Relaxed structures from a DFT study of interstitial Au in Al2O3 (R-3c)

They can include metastable forms and reference structures, such as a clean host or a free molecule. Learned potentials proposed many of the starting structures, and made any amorphous part.

A periodic cell (Al32AuO48, charge +2, net moment 1 μB), relaxed in HSE06:
81
Lattice="-4.7595 -8.2436 0 -9.5189 0 0 -4.7595 -2.7479 -8.6638" pbc="T T T"
Al -14.303 -8.22 -8.484
Al -11.895 -4.086 -8.475
Al -7.181 -4.093 -8.441
Al -9.557 -8.234 -8.262
O -13.391 -9.56 -7.662
O -13.515 -6.738 -7.696
O -6.263 -5.505 -7.66
O -13.571 -4.184 -7.723
O -8.605 -9.596 -7.552
O -15.934 -8.317 -7.585
O -11.205 -8.347 -7.551
O -8.847 -6.729 -7.6
O -11.025 -5.454 -7.57
O -8.812 -4.203 -7.574
O -11.211 -2.601 -7.604
O -6.443 -2.645 -7.54
Al -11.91 -6.856 -6.765
Al -7.205 -6.874 -6.808
Al -9.569 -2.665 -6.784
Al -4.755 -2.734 -6.771
Al -14.266 -5.493 -6.672
Al -16.71 -9.596 -6.261
Al -11.932 -9.548 -6.281
Al -9.57 -5.462 -6.291
O -7.953 -5.808 -5.486
O -5.23 -4.161 -5.505
O -8.322 -2.372 -5.467
O -15.154 -9.668 -5.407
O -10.27 -9.748 -5.419
O -7.884 -8.135 -5.421
O -12.657 -8.04 -5.425
O -15.095 -6.756 -5.407
O -10.487 -6.842 -5.434
O -12.725 -5.55 -5.406
O -10.247 -3.977 -5.431
O -12.839 -2.729 -5.404
Au -7.207 -4.028 -4.882
Al -14.298 -8.307 -4.619
Al -9.537 -8.217 -4.593
Al -11.846 -4.054 -4.607
Al -4.779 -5.482 -4.331
Al -11.85 -6.868 -4.098
Al -7.214 -6.887 -4.077
Al -9.552 -2.705 -4.095
Al -4.759 -2.637 -4.073
O -10.98 -8.221 -3.271
O -6.216 -8.202 -3.263
O -8.828 -6.951 -3.261
O -13.555 -6.819 -3.27
O -11.218 -5.344 -3.278
O -3.964 -4.181 -3.273
O -11.235 -2.846 -3.259
O -8.822 -1.18 -3.251
O -4.033 -1.203 -3.255
O -6.227 -5.531 -3.161
O -8.705 -4.046 -3.158
O -6.346 -2.787 -3.198
Al -9.552 -5.472 -2.427
Al -7.148 -1.324 -2.425
Al -2.404 -1.338 -2.424
Al -4.782 -5.496 -2.025
Al -7.16 -4.08 -2.02
Al -14.313 -8.236 -1.924
Al -9.533 -8.209 -1.922
Al -11.908 -4.099 -1.925
O -12.644 -8.293 -1.133
O -7.878 -8.335 -1.095
O -10.28 -6.721 -1.115
O -8.056 -5.475 -1.146
O -10.282 -4.224 -1.106
O -7.857 -2.583 -1.149
O -3.16 -2.625 -1.122
O -10.487 -1.357 -1.135
O -5.691 -1.325 -1.076
O -5.474 -6.793 -0.967
O -12.818 -5.445 -1.016
O -5.554 -4.218 -1.015
Al -9.515 -2.719 -0.465
Al -7.193 -6.844 -0.254
Al -4.791 -2.717 -0.252
Al -11.902 -6.85 -0.24

A periodic cell (Al32AuO48, charge +1), relaxed in HSE06:
81
Lattice="-4.7595 -8.2436 0 -9.5189 0 0 -4.7595 -2.7479 -8.6638" pbc="T T T"
Al -14.3 -8.218 -8.48
Al -11.894 -4.087 -8.472
Al -7.181 -4.093 -8.434
Al -9.56 -8.228 -8.273
O -13.387 -9.56 -7.657
O -13.518 -6.733 -7.685
O -6.265 -5.512 -7.655
O -13.571 -4.181 -7.724
O -8.607 -9.594 -7.56
O -15.933 -8.32 -7.581
O -8.845 -6.731 -7.607
O -11.025 -5.454 -7.561
O -8.834 -4.197 -7.599
O -11.211 -2.6 -7.598
O -6.421 -2.619 -7.575
O -11.204 -8.337 -7.548
Al -7.215 -6.896 -6.78
Al -11.91 -6.847 -6.755
Al -9.569 -2.655 -6.762
Al -4.742 -2.731 -6.755
Al -14.267 -5.477 -6.663
Al -16.702 -9.612 -6.257
Al -11.913 -9.534 -6.273
Al -9.556 -5.468 -6.266
O -5.149 -4.128 -5.483
O -15.143 -9.667 -5.415
O -10.263 -9.736 -5.423
O -7.878 -8.198 -5.403
O -12.659 -8.031 -5.422
O -10.493 -6.85 -5.427
O -15.09 -6.753 -5.41
O -8.012 -5.944 -5.442
O -12.707 -5.554 -5.397
O -10.25 -3.97 -5.43
O -12.817 -2.718 -5.402
O -8.308 -2.313 -5.435
Au -7.269 -4.04 -5.293
Al -14.299 -8.313 -4.615
Al -9.525 -8.225 -4.584
Al -11.848 -4.04 -4.598
Al -4.796 -5.462 -4.336
Al -11.854 -6.863 -4.096
Al -7.224 -6.87 -4.063
Al -9.493 -2.747 -4.073
Al -4.822 -2.66 -4.071
O -10.987 -8.217 -3.264
O -6.22 -8.194 -3.259
O -13.566 -6.811 -3.272
O -11.213 -5.345 -3.269
O -3.953 -4.182 -3.261
O -11.219 -2.846 -3.253
O -8.833 -6.971 -3.233
O -6.24 -5.488 -3.194
O -8.824 -1.174 -3.238
O -4.046 -1.222 -3.249
O -8.712 -4.057 -3.124
O -6.334 -2.767 -3.14
Al -9.543 -5.466 -2.416
Al -7.139 -1.335 -2.419
Al -2.41 -1.344 -2.43
Al -7.162 -4.066 -2.106
Al -4.792 -5.485 -2.034
Al -14.313 -8.237 -1.922
Al -9.535 -8.212 -1.917
Al -11.909 -4.1 -1.923
O -12.647 -8.286 -1.127
O -7.876 -8.338 -1.095
O -10.281 -6.722 -1.105
O -8.052 -5.475 -1.143
O -10.296 -4.229 -1.083
O -7.857 -2.58 -1.136
O -3.16 -2.626 -1.119
O -10.488 -1.361 -1.133
O -5.693 -1.307 -1.05
O -5.481 -6.786 -0.983
O -12.821 -5.45 -1.02
O -5.555 -4.223 -1.012
Al -9.51 -2.725 -0.466
Al -7.193 -6.841 -0.256
Al -4.799 -2.719 -0.252
Al -11.904 -6.848 -0.234

A periodic cell (Al32AuO48, net moment 1 μB), relaxed in HSE06:
81
Lattice="-4.7595 -8.2436 0 -9.5189 0 0 -4.7595 -2.7479 -8.6638" pbc="T T T"
Al -14.288 -8.245 -8.422
Al -11.878 -4.123 -8.43
Al -7.117 -4.093 -8.382
Al -9.514 -8.235 -8.304
O -6.216 -5.613 -7.719
O -6.447 -2.508 -7.679
O -13.386 -9.586 -7.571
O -15.938 -8.375 -7.581
O -11.174 -8.311 -7.554
O -13.509 -6.752 -7.629
O -8.786 -6.742 -7.55
O -10.953 -5.479 -7.583
O -13.541 -4.229 -7.637
O -11.183 -2.643 -7.563
O -8.587 -9.612 -7.53
O -8.768 -4.208 -7.542
Al -4.803 -2.728 -6.776
Al -7.142 -6.896 -6.733
Al -11.88 -6.844 -6.725
Al -9.54 -2.713 -6.739
Al -14.287 -5.535 -6.52
Al -11.909 -9.569 -6.286
Al -16.683 -9.623 -6.227
Al -9.531 -5.483 -6.246
O -5.916 -3.94 -6.018
O -15.201 -6.982 -5.509
O -12.543 -5.601 -5.452
O -15.047 -9.728 -5.401
O -10.258 -9.721 -5.392
O -12.631 -8.11 -5.405
O -7.891 -8.137 -5.392
O -10.433 -6.866 -5.413
O -7.892 -5.635 -5.394
O -10.238 -3.993 -5.401
O -12.866 -2.757 -5.389
O -8.135 -2.637 -5.431
Al -7.283 -4.019 -4.75
Al -14.279 -8.263 -4.57
Al -9.542 -8.214 -4.567
Al -11.869 -4.087 -4.531
Au -5.144 -4.957 -4.316
Al -11.884 -6.862 -4.082
Al -9.53 -2.708 -4.08
Al -7.196 -6.903 -4.035
Al -4.711 -2.607 -3.979
O -8.573 -4.108 -3.293
O -6.193 -8.25 -3.246
O -10.975 -8.243 -3.244
O -13.492 -7.025 -3.172
O -8.847 -6.97 -3.247
O -11.166 -5.369 -3.244
O -11.097 -2.804 -3.214
O -6.416 -2.825 -3.239
O -8.778 -1.256 -3.24
O -4 -1.178 -3.218
O -3.649 -3.889 -3.065
O -6.59 -5.68 -2.83
Al -9.515 -5.479 -2.416
Al -7.133 -1.359 -2.4
Al -2.357 -1.348 -2.372
Al -4.721 -5.596 -2.136
Al -14.251 -8.264 -1.911
Al -9.519 -8.215 -1.909
Al -11.857 -4.081 -1.857
Al -7.131 -4.142 -1.933
O -12.603 -8.364 -1.064
O -7.863 -8.319 -1.096
O -10.262 -6.755 -1.074
O -10.218 -4.237 -1.116
O -7.846 -2.638 -1.107
O -10.427 -1.353 -1.076
O -5.658 -1.367 -1.072
O -5.4 -6.808 -0.954
O -12.783 -5.478 -1.008
O -8.116 -5.464 -1.024
O -5.47 -4.239 -1.035
O -3.082 -2.579 -1.03
Al -7.149 -6.836 -0.272
Al -9.501 -2.747 -0.348
Al -11.883 -6.88 -0.209
Al -4.734 -2.732 -0.225

A periodic cell (Al32AuO48, charge -1), relaxed in HSE06:
81
Lattice="-4.7595 -8.2436 0 -9.5189 0 0 -4.7595 -2.7479 -8.6638" pbc="T T T"
Al -14.288 -8.244 -8.427
Al -11.881 -4.126 -8.414
Al -9.519 -8.238 -8.322
Al -7.018 -4.089 -8.166
O -11.189 -10.593 -7.752
O -6.205 -5.783 -7.796
O -13.407 -9.572 -7.568
O -15.935 -8.411 -7.567
O -11.177 -8.247 -7.564
O -13.497 -6.76 -7.62
O -8.793 -6.751 -7.551
O -10.947 -5.466 -7.566
O -13.547 -4.236 -7.621
O -8.598 -9.627 -7.518
O -8.763 -4.204 -7.518
O -11.188 -2.654 -7.547
Al -4.855 -2.747 -6.757
Al -7.16 -6.948 -6.728
Al -11.885 -6.824 -6.712
Al -9.543 -2.703 -6.728
Al -14.34 -5.548 -6.551
O -6.194 -4.001 -6.406
Al -11.917 -9.539 -6.331
Al -16.692 -9.652 -6.211
Al -9.548 -5.5 -6.24
O -15.224 -7.011 -5.485
O -10.278 -9.765 -5.397
O -15.05 -9.735 -5.383
O -7.896 -8.168 -5.383
O -12.634 -8.113 -5.399
O -10.422 -6.896 -5.406
O -7.925 -5.688 -5.404
O -12.508 -5.616 -5.421
O -10.232 -3.996 -5.385
O -12.845 -2.76 -5.365
O -8.138 -2.609 -5.429
Al -7.28 -4.053 -4.901
Al -14.276 -8.267 -4.557
Al -9.54 -8.252 -4.557
Al -11.875 -4.1 -4.507
Au -5.205 -4.916 -4.429
Al -11.875 -6.855 -4.085
Al -9.52 -2.71 -4.065
Al -7.179 -6.903 -4.017
Al -4.727 -2.661 -3.945
O -8.542 -4.112 -3.321
O -6.188 -8.259 -3.221
O -10.974 -8.235 -3.237
O -13.502 -6.983 -3.191
O -8.836 -6.978 -3.248
O -11.139 -5.377 -3.243
O -11.095 -2.801 -3.185
O -8.778 -1.241 -3.221
O -4.008 -1.204 -3.206
O -6.393 -2.771 -3.146
O -3.644 -3.962 -3.008
O -6.545 -5.687 -2.812
Al -9.494 -5.475 -2.433
Al -7.131 -1.337 -2.374
Al -2.365 -1.341 -2.3
Al -4.684 -5.524 -2.183
Al -7.105 -4.116 -1.977
Al -14.255 -8.234 -1.901
Al -9.513 -8.21 -1.9
Al -11.842 -4.068 -1.822
O -12.605 -8.353 -1.056
O -7.867 -8.284 -1.117
O -10.262 -6.752 -1.069
O -10.187 -4.247 -1.144
O -7.845 -2.631 -1.089
O -5.366 -6.761 -0.981
O -12.761 -5.473 -0.989
O -8.115 -5.437 -1.041
O -5.455 -4.213 -1.036
O -3.066 -2.562 -1.005
O -10.414 -1.332 -1.024
O -5.654 -1.338 -1.032
Al -9.494 -2.763 -0.36
Al -7.138 -6.8 -0.35
Al -11.883 -6.88 -0.193
Al -4.708 -2.711 -0.217

A periodic cell (Al32AuO48, charge -2, net moment 1 μB), relaxed in HSE06:
81
Lattice="-4.7595 -8.2436 0 -9.5189 0 0 -4.7595 -2.7479 -8.6638" pbc="T T T"
Al -14.309 -8.237 -8.365
Al -11.885 -4.118 -8.419
Al -9.484 -8.23 -8.298
Al -7.013 -4.066 -8.173
O -11.23 -10.584 -7.792
O -6.208 -5.732 -7.803
O -13.467 -6.705 -7.667
O -15.975 -8.416 -7.596
O -11.168 -8.237 -7.603
O -8.779 -6.739 -7.557
O -10.949 -5.456 -7.569
O -13.548 -4.205 -7.622
O -13.465 -9.556 -7.501
O -8.585 -9.617 -7.49
O -8.765 -4.182 -7.546
O -11.191 -2.657 -7.55
Al -7.136 -6.922 -6.702
Al -11.889 -6.828 -6.731
Al -9.557 -2.701 -6.719
Al -4.859 -2.725 -6.748
Al -14.301 -5.535 -6.53
Al -11.94 -9.537 -6.389
O -6.152 -3.982 -6.361
Al -9.566 -5.494 -6.259
Al -16.691 -9.634 -6.204
O -15.059 -7.083 -5.752
O -7.976 -5.654 -5.467
O -15.06 -9.743 -5.363
O -10.289 -9.737 -5.433
O -12.608 -8.111 -5.412
O -7.862 -8.139 -5.371
O -10.432 -6.888 -5.417
O -12.555 -5.602 -5.44
O -10.247 -3.998 -5.39
O -12.835 -2.758 -5.37
O -8.142 -2.621 -5.425
Al -7.299 -4.067 -4.897
Al -9.515 -8.257 -4.576
Al -14.284 -8.237 -4.607
Al -11.897 -4.107 -4.516
Au -5.359 -5.09 -4.341
Al -11.862 -6.867 -4.1
Al -9.524 -2.714 -4.065
Al -4.749 -2.729 -3.964
Al -7.155 -6.802 -3.864
O -11.14 -5.382 -3.262
O -8.547 -4.13 -3.297
O -6.165 -8.257 -3.231
O -10.961 -8.246 -3.25
O -13.455 -7.005 -3.186
O -8.854 -6.963 -3.243
O -11.109 -2.806 -3.196
O -8.763 -1.252 -3.232
O -4.016 -1.228 -3.232
O -6.401 -2.791 -3.135
O -3.658 -4.012 -3.041
O -6.627 -5.835 -2.372
Al -9.529 -5.471 -2.385
Al -7.114 -1.347 -2.385
Al -2.366 -1.337 -2.325
Al -4.671 -5.547 -2.151
Al -14.212 -8.264 -1.923
Al -9.52 -8.211 -1.914
Al -7.122 -4.12 -1.923
Al -11.862 -4.053 -1.838
O -7.857 -8.261 -1.163
O -12.574 -8.368 -1.065
O -10.283 -6.765 -1.078
O -10.235 -4.223 -1.145
O -7.848 -2.619 -1.088
O -12.74 -5.455 -0.99
O -5.431 -4.197 -1.014
O -3.076 -2.549 -1.035
O -10.408 -1.333 -1.046
O -5.644 -1.342 -1.04
O -5.202 -6.831 -0.91
O -8.233 -5.398 -0.949
Al -7.038 -6.74 -0.552
Al -9.506 -2.765 -0.35
Al -11.885 -6.882 -0.198
Al -4.695 -2.701 -0.218

A periodic cell (Al32AuO48, charge -3), relaxed in HSE06:
81
Lattice="-4.7595 -8.2436 0 -9.5189 0 0 -4.7595 -2.7479 -8.6638" pbc="T T T"
Al -7.112 -4.092 -8.553
Al -14.267 -8.246 -8.501
Al -9.534 -8.208 -8.44
O -10.867 -2.604 -8.187
O -11.056 -5.633 -7.799
O -13.654 -4.322 -7.797
O -8.635 -9.565 -7.698
O -6.249 -5.507 -7.656
O -8.716 -4.242 -7.712
O -13.307 -9.588 -7.612
O -15.939 -8.354 -7.573
O -11.148 -8.375 -7.586
O -13.565 -6.789 -7.606
O -8.8 -6.739 -7.632
O -6.374 -2.634 -7.609
Al -9.482 -2.743 -6.958
Al -4.645 -2.767 -6.867
Al -11.905 -6.893 -6.776
Al -7.186 -6.824 -6.792
Au -11.708 -3.539 -6.361
Al -11.847 -9.654 -6.28
Al -14.288 -5.506 -6.329
Al -9.603 -5.278 -6.097
Al -16.714 -9.506 -5.96
O -15.226 -6.865 -5.46
O -10.49 -6.862 -5.464
O -7.812 -5.53 -5.472
O -5.412 -3.988 -5.469
O -14.94 -9.684 -5.424
O -10.183 -9.698 -5.426
O -12.623 -8.197 -5.445
O -7.947 -7.986 -5.43
O -12.716 -5.752 -5.408
O -8.038 -2.781 -5.45
Al -14.281 -8.236 -4.619
Al -7.044 -4.087 -4.584
Al -9.581 -8.156 -4.524
O -10 -4.57 -4.492
O -2.969 -2.122 -4.429
Al -11.842 -4.191 -4.229
Al -11.991 -6.898 -4.133
Al -7.153 -6.806 -4.137
Al -9.456 -2.815 -4.104
Al -4.689 -2.631 -4.092
O -11.069 -8.184 -3.288
O -6.273 -8.246 -3.312
O -13.629 -7.012 -3.288
O -8.803 -6.858 -3.32
O -6.352 -5.382 -3.294
O -6.334 -2.821 -3.332
O -8.802 -1.268 -3.301
O -3.874 -4.096 -3.215
O -8.373 -4.029 -3.144
O -4.251 -1.036 -3.09
O -11.443 -5.535 -3.037
O -10.966 -2.991 -2.997
Al -9.599 -5.368 -2.682
Al -2.487 -1.46 -2.698
Al -7.137 -1.377 -2.526
Al -4.753 -5.508 -2.42
Al -14.334 -8.267 -1.98
Al -7.1 -4.137 -1.901
Al -9.568 -8.171 -1.809
Al -11.907 -4.131 -1.776
O -12.67 -8.347 -1.18
O -10.226 -6.619 -1.199
O -7.901 -2.632 -1.19
O -3.147 -2.615 -1.159
O -5.718 -1.475 -1.214
O -7.888 -8.291 -1.075
O -5.508 -6.764 -1.144
O -12.866 -5.479 -1.054
O -7.994 -5.467 -1.054
O -10.236 -4.251 -1.067
O -5.465 -4.254 -1.127
O -10.473 -1.358 -1.138
Al -11.91 -6.84 -0.25
Al -7.124 -6.849 -0.265
Al -9.549 -2.757 -0.334
Al -4.76 -2.753 -0.23
Al -7.15 -1.428 -0.005

A periodic cell (Al32AuO48, charge -4, net moment 1 μB), relaxed in HSE06:
81
Lattice="-4.7595 -8.2436 0 -9.5189 0 0 -4.7595 -2.7479 -8.6638" pbc="T T T"
Al -11.885 -4.19 -8.616
O -15.351 -10.861 -8.52
Al -14.245 -8.223 -8.546
Al -9.546 -8.216 -8.455
Al -7.117 -4.099 -8.548
O -13.677 -4.347 -7.775
O -8.676 -9.549 -7.724
O -11.013 -5.639 -7.708
O -6.255 -5.511 -7.66
O -8.719 -4.285 -7.693
O -13.303 -9.567 -7.595
O -15.922 -8.358 -7.592
O -11.147 -8.378 -7.569
O -13.56 -6.797 -7.596
O -8.793 -6.761 -7.649
O -6.376 -2.639 -7.594
Al -9.524 -2.746 -7.042
Al -4.637 -2.756 -6.87
Al -7.193 -6.802 -6.799
Al -11.911 -6.918 -6.743
Au -11.763 -3.41 -6.377
Al -11.855 -9.666 -6.261
Al -14.281 -5.493 -6.326
Al -9.632 -5.285 -6.139
Al -16.648 -9.425 -5.972
O -7.938 -7.939 -5.466
O -15.217 -6.857 -5.458
O -7.808 -5.507 -5.504
O -5.438 -3.996 -5.469
O -10.195 -9.69 -5.399
O -14.933 -9.636 -5.354
O -12.622 -8.217 -5.417
O -10.494 -6.888 -5.436
O -12.729 -5.804 -5.383
O -8.049 -2.775 -5.441
Al -14.275 -8.211 -4.583
Al -7.062 -4.079 -4.594
Al -9.55 -8.158 -4.456
O -9.989 -4.578 -4.536
O -3.022 -1.959 -4.461
Al -11.856 -4.296 -4.29
Al -7.144 -6.785 -4.158
Al -11.978 -6.947 -4.114
Al -9.49 -2.8 -4.14
Al -4.681 -2.628 -4.108
O -8.764 -6.82 -3.393
O -6.276 -8.217 -3.289
O -13.623 -7.018 -3.266
O -6.348 -5.375 -3.297
O -6.343 -2.839 -3.343
O -8.809 -1.277 -3.264
O -11.09 -8.21 -3.239
O -3.873 -4.087 -3.216
O -11.446 -5.548 -3.068
O -8.393 -4.024 -3.144
O -11.017 -2.99 -3.059
O -4.277 -1.004 -2.987
Al -9.598 -5.391 -2.74
Al -2.511 -1.438 -2.73
Al -7.149 -1.419 -2.506
Al -4.751 -5.507 -2.418
Al -14.333 -8.273 -1.959
Al -7.104 -4.138 -1.911
Al -11.903 -4.124 -1.812
Al -9.661 -8.242 -1.568
O -10.171 -6.51 -1.3
O -7.911 -2.655 -1.153
O -3.141 -2.623 -1.154
O -5.754 -1.65 -1.227
O -12.668 -8.364 -1.141
O -5.515 -6.77 -1.143
O -12.852 -5.488 -1.07
O -5.47 -4.279 -1.118
O -10.245 -4.204 -1.079
O -10.481 -1.357 -1.135
O -7.9 -8.291 -1.014
O -7.953 -5.452 -1.032
Al -9.558 -2.748 -0.33
Al -11.896 -6.86 -0.219
Al -7.122 -6.847 -0.243
Al -4.746 -2.801 -0.231

A periodic cell (Al32AuO48, charge -5), relaxed in HSE06:
81
Lattice="-4.7595 -8.2436 0 -9.5189 0 0 -4.7595 -2.7479 -8.6638" pbc="T T T"
O -15.282 -10.823 -8.644
Al -14.243 -8.212 -8.597
Al -11.883 -4.166 -8.563
Al -7.136 -4.098 -8.558
Al -9.579 -8.182 -8.463
O -13.693 -4.357 -7.753
O -8.793 -9.514 -7.716
O -8.807 -6.739 -7.651
O -11.008 -5.633 -7.658
O -6.264 -5.494 -7.662
O -8.748 -4.273 -7.68
O -13.317 -9.563 -7.591
O -11.166 -8.375 -7.558
O -15.919 -8.315 -7.612
O -13.566 -6.803 -7.59
O -6.4 -2.647 -7.588
Al -9.609 -2.724 -7.109
Al -4.662 -2.743 -6.866
Al -7.199 -6.768 -6.816
Al -11.923 -6.936 -6.724
Au -11.834 -3.312 -6.351
Al -11.883 -9.69 -6.257
Al -14.266 -5.488 -6.317
Al -9.64 -5.303 -6.162
Al -16.556 -9.341 -5.99
O -7.921 -7.891 -5.521
O -15.2 -6.854 -5.45
O -7.799 -5.495 -5.512
O -5.475 -4.025 -5.461
O -10.213 -9.713 -5.398
O -12.607 -8.253 -5.39
O -10.483 -6.925 -5.424
O -12.745 -5.887 -5.357
O -8.052 -2.782 -5.417
O -14.9 -9.6 -5.322
O -9.957 -4.617 -4.551
Al -7.074 -4.075 -4.578
Al -14.25 -8.195 -4.55
Al -9.496 -8.219 -4.47
O -3.036 -1.79 -4.495
Al -11.867 -4.397 -4.374
Al -7.119 -6.778 -4.182
Al -9.513 -2.801 -4.166
Al -4.629 -2.689 -4.18
Al -11.951 -6.996 -4.097
O -8.731 -6.853 -3.433
O -6.26 -8.203 -3.281
O -6.341 -5.381 -3.29
O -6.324 -2.854 -3.338
O -11.075 -8.234 -3.203
O -13.602 -7.031 -3.239
O -3.864 -4.107 -3.209
O -8.799 -1.289 -3.234
O -11.438 -5.568 -3.09
O -8.395 -4.028 -3.133
O -11.046 -2.983 -3.102
O -4.285 -1.036 -2.946
Al -9.586 -5.414 -2.813
Al -2.512 -1.43 -2.761
Al -7.136 -1.445 -2.479
Al -4.742 -5.52 -2.403
Al -14.33 -8.279 -1.941
Al -7.098 -4.128 -1.909
Al -11.902 -4.138 -1.841
Al -9.66 -8.216 -1.599
O -10.058 -6.461 -1.373
O -5.774 -1.675 -1.203
O -12.691 -8.369 -1.099
O -5.528 -6.768 -1.147
O -12.844 -5.504 -1.053
O -5.465 -4.272 -1.113
O -10.259 -4.173 -1.083
O -7.91 -2.659 -1.125
O -3.139 -2.635 -1.142
O -10.483 -1.356 -1.128
O -7.892 -8.289 -1.012
O -7.902 -5.425 -1.001
Al -9.563 -2.741 -0.322
Al -7.127 -6.846 -0.235
Al -4.749 -2.79 -0.237
Al -11.98 -6.934 -0.047

A periodic cell (Al32AuO48, charge +5), relaxed in DD-RSH-CAM:
81
Lattice="-4.7595 -8.2436 0 -9.5189 0 0 -4.7595 -2.7479 -8.6638" pbc="T T T"
Al -11.929 -9.582 -8.519
Al -14.294 -8.218 -8.408
Al -11.874 -4.118 -8.406
Al -7.076 -4.11 -8.412
Al -9.465 -8.176 -8.186
O -15.942 -8.352 -7.658
O -8.592 -9.621 -7.612
O -13.5 -6.754 -7.621
O -8.743 -6.678 -7.615
O -10.923 -5.487 -7.601
O -6.152 -5.474 -7.636
O -13.525 -4.222 -7.584
O -8.744 -4.172 -7.621
O -11.15 -2.617 -7.587
O -13.371 -9.547 -7.5
O -11.114 -8.337 -7.504
O -6.396 -2.625 -7.535
Al -7.078 -6.834 -6.938
Al -11.88 -6.818 -6.739
Al -4.724 -2.758 -6.733
Al -9.508 -2.733 -6.738
Al -16.642 -9.633 -6.267
Al -14.229 -5.468 -6.278
Al -9.491 -5.463 -6.266
Al -11.872 -9.597 -6.068
O -7.889 -8.13 -5.52
O -15.153 -6.894 -5.51
O -7.808 -5.564 -5.502
O -15.01 -9.708 -5.406
O -10.217 -9.738 -5.383
O -12.574 -8.09 -5.384
O -10.379 -6.844 -5.402
O -12.592 -5.598 -5.419
O -10.199 -3.988 -5.433
O -5.464 -4.021 -5.387
O -12.81 -2.742 -5.41
O -8.06 -2.716 -5.385
Al -14.227 -8.25 -4.664
Al -9.497 -8.257 -4.598
Al -11.839 -4.11 -4.65
Al -7.137 -4.076 -4.635
Al -7.123 -6.89 -4.506
Al -11.816 -6.841 -4.129
Al -9.497 -2.738 -4.107
Al -4.754 -2.708 -4.115
O -10.909 -8.21 -3.257
O -6.315 -8.14 -3.251
O -13.49 -7.022 -3.255
O -8.634 -6.902 -3.257
O -6.438 -5.525 -3.265
O -11.174 -5.349 -3.26
O -11.14 -2.854 -3.27
O -8.783 -1.226 -3.271
O -8.552 -4.128 -3.245
O -3.781 -4.045 -3.223
O -6.389 -2.893 -3.241
O -4.009 -1.214 -3.242
Al -9.568 -5.451 -2.452
Al -2.372 -1.428 -2.452
Al -7.091 -1.351 -2.423
Au -4.703 -5.48 -2.321
Al -7.168 -6.896 -2.193
Al -14.173 -8.373 -1.927
Al -9.573 -8.265 -1.914
Al -11.783 -4.035 -1.945
Al -7.198 -3.994 -1.926
O -5.563 -6.847 -1.173
O -12.579 -8.336 -1.102
O -7.828 -8.181 -1.108
O -10.191 -6.727 -1.117
O -7.88 -5.578 -1.123
O -12.769 -5.42 -1.055
O -10.162 -4.233 -1.104
O -5.507 -4.222 -1.058
O -7.86 -2.579 -1.091
O -3.07 -2.576 -1.103
O -10.445 -1.355 -1.113
O -5.669 -1.368 -1.092
Al -11.831 -6.919 -0.229
Al -9.477 -2.723 -0.236
Al -4.702 -2.653 -0.226

A periodic cell (Al32AuO48, charge +4, net moment 1 μB), relaxed in DD-RSH-CAM:
81
Lattice="-4.7595 -8.2436 0 -9.5189 0 0 -4.7595 -2.7479 -8.6638" pbc="T T T"
Al -14.301 -8.23 -8.464
Al -11.911 -4.077 -8.452
Al -7.181 -4.087 -8.45
Al -9.543 -8.219 -8.249
O -13.53 -6.732 -7.696
O -6.262 -5.506 -7.674
O -13.594 -4.177 -7.687
O -13.374 -9.571 -7.633
O -8.593 -9.576 -7.552
O -15.93 -8.31 -7.588
O -11.197 -8.344 -7.558
O -8.841 -6.711 -7.565
O -11.031 -5.454 -7.576
O -8.818 -4.208 -7.595
O -11.208 -2.595 -7.612
O -6.44 -2.637 -7.552
Al -11.918 -6.862 -6.775
Al -7.193 -6.858 -6.819
Al -9.559 -2.695 -6.821
Al -4.761 -2.698 -6.799
Al -14.291 -5.491 -6.671
Al -16.686 -9.589 -6.276
Al -11.916 -9.552 -6.296
Al -9.59 -5.45 -6.302
O -5.417 -4.153 -5.457
O -8.22 -2.526 -5.468
O -10.267 -9.751 -5.418
O -15.079 -9.685 -5.435
O -12.648 -8.057 -5.428
O -7.867 -8.086 -5.432
O -15.098 -6.754 -5.407
O -10.498 -6.825 -5.432
O -7.92 -5.663 -5.447
O -12.773 -5.523 -5.425
O -10.25 -3.964 -5.44
O -12.861 -2.739 -5.42
Al -14.279 -8.288 -4.62
Al -9.547 -8.207 -4.597
Al -11.85 -4.062 -4.621
Au -7.193 -4.088 -4.564
Al -14.256 -5.51 -4.342
Al -7.207 -6.96 -4.073
Al -11.839 -6.879 -4.093
Al -9.615 -2.656 -4.137
Al -4.709 -2.617 -4.097
O -10.977 -8.229 -3.273
O -6.202 -8.227 -3.272
O -8.822 -6.949 -3.274
O -13.552 -6.82 -3.284
O -11.216 -5.342 -3.293
O -3.988 -4.186 -3.297
O -11.243 -2.848 -3.279
O -8.818 -1.192 -3.274
O -4.032 -1.198 -3.265
O -6.232 -5.544 -3.216
O -8.655 -4.044 -3.248
O -6.387 -2.836 -3.25
Al -9.568 -5.512 -2.421
Al -7.176 -1.29 -2.412
Al -2.409 -1.347 -2.413
Al -4.76 -5.485 -2.029
Al -14.326 -8.239 -1.918
Al -9.535 -8.224 -1.922
Al -11.893 -4.097 -1.928
Al -7.163 -4.065 -1.799
O -10.241 -4.222 -1.162
O -12.656 -8.298 -1.13
O -7.882 -8.339 -1.099
O -10.268 -6.725 -1.113
O -8.06 -5.479 -1.139
O -7.888 -2.57 -1.143
O -3.152 -2.629 -1.131
O -10.493 -1.357 -1.14
O -5.717 -1.354 -1.11
O -5.48 -6.772 -0.998
O -12.813 -5.433 -1.021
O -5.536 -4.209 -1.012
Al -9.549 -2.715 -0.449
Al -11.901 -6.845 -0.25
Al -4.774 -2.697 -0.25
Al -7.178 -6.862 -0.25
